Relaxed structures: OsSb2

In OsSb2, one Os atom in 8 was replaced by Nb or Ta. All runs used one cell of 24 atoms, in which the atoms and the lattice relaxed.

Nb substituting for Os in OsSb2 (Pnnm), 1 in 8, spin-polarized, relaxed in r2SCAN (VASP):
{"group": "C2/m", "cell": {"a": 12.032, "b": 12.972, "c": 9.077, "beta": 131.49}, "sites": [["Nb", "2d", 0, 0.5, 0.5], ["Os", "2c", 0, 0, 0.5], ["Os", "4g", 0, 0.1267, 0], ["Os", "4g", 0, 0.374, 0], ["Os", "4h", 0, 0.2493, 0.5], ["Sb", "4i", 0.082, 0, 0.8527], ["Sb", "4i", 0.0984, 0.5, 0.8801], ["Sb", "8j", 0.0883, 0.2499, 0.8582], ["Sb", "8j", 0.2292, 0.126, 0.6419], ["Sb", "8j", 0.2345, 0.3733, 0.6433]]}

Nb substituting for Os in OsSb2 (Pnnm), 1 in 8, spin-polarized, relaxed in PBEsol (VASP):
{"group": "C2/m", "cell": {"a": 12.0, "b": 12.834, "c": 9.035, "beta": 131.59}, "sites": [["Nb", "2d", 0, 0.5, 0.5], ["Os", "2c", 0, 0, 0.5], ["Os", "4g", 0, 0.1267, 0], ["Os", "4g", 0, 0.373, 0], ["Os", "4h", 0, 0.2489, 0.5], ["Sb", "4i", 0.2204, 0, 0.124], ["Sb", "4i", 0.2298, 0.5, 0.1475], ["Sb", "8j", 0.0864, 0.126, 0.3562], ["Sb", "8j", 0.09, 0.3739, 0.3556], ["Sb", "8j", 0.2312, 0.25, 0.1432]]}

Ta substituting for Os in OsSb2 (Pnnm), 1 in 8, spin-polarized, relaxed in r2SCAN (VASP):
{"group": "C2/m", "cell": {"a": 12.027, "b": 12.976, "c": 9.071, "beta": 131.48}, "sites": [["Os", "2c", 0, 0, 0.5], ["Os", "4g", 0, 0.1267, 0], ["Os", "4g", 0, 0.3741, 0], ["Os", "4h", 0, 0.2493, 0.5], ["Sb", "4i", 0.0824, 0, 0.8531], ["Sb", "4i", 0.0977, 0.5, 0.8788], ["Sb", "8j", 0.0883, 0.2499, 0.8582], ["Sb", "8j", 0.2291, 0.126, 0.6418], ["Sb", "8j", 0.2343, 0.3733, 0.6432], ["Ta", "2d", 0, 0.5, 0.5]]}

Ta substituting for Os in OsSb2 (Pnnm), 1 in 8, spin-polarized, relaxed in PBEsol (VASP):
{"group": "C2/m", "cell": {"a": 12.001, "b": 12.835, "c": 9.036, "beta": 131.61}, "sites": [["Os", "2c", 0, 0, 0.5], ["Os", "4g", 0, 0.1269, 0], ["Os", "4g", 0, 0.3729, 0], ["Os", "4h", 0, 0.2493, 0.5], ["Sb", "4i", 0.2204, 0, 0.1244], ["Sb", "4i", 0.2298, 0.5, 0.1471], ["Sb", "8j", 0.0862, 0.1261, 0.3562], ["Sb", "8j", 0.0903, 0.3738, 0.3556], ["Sb", "8j", 0.2312, 0.25, 0.1431], ["Ta", "2d", 0, 0.5, 0.5]]}
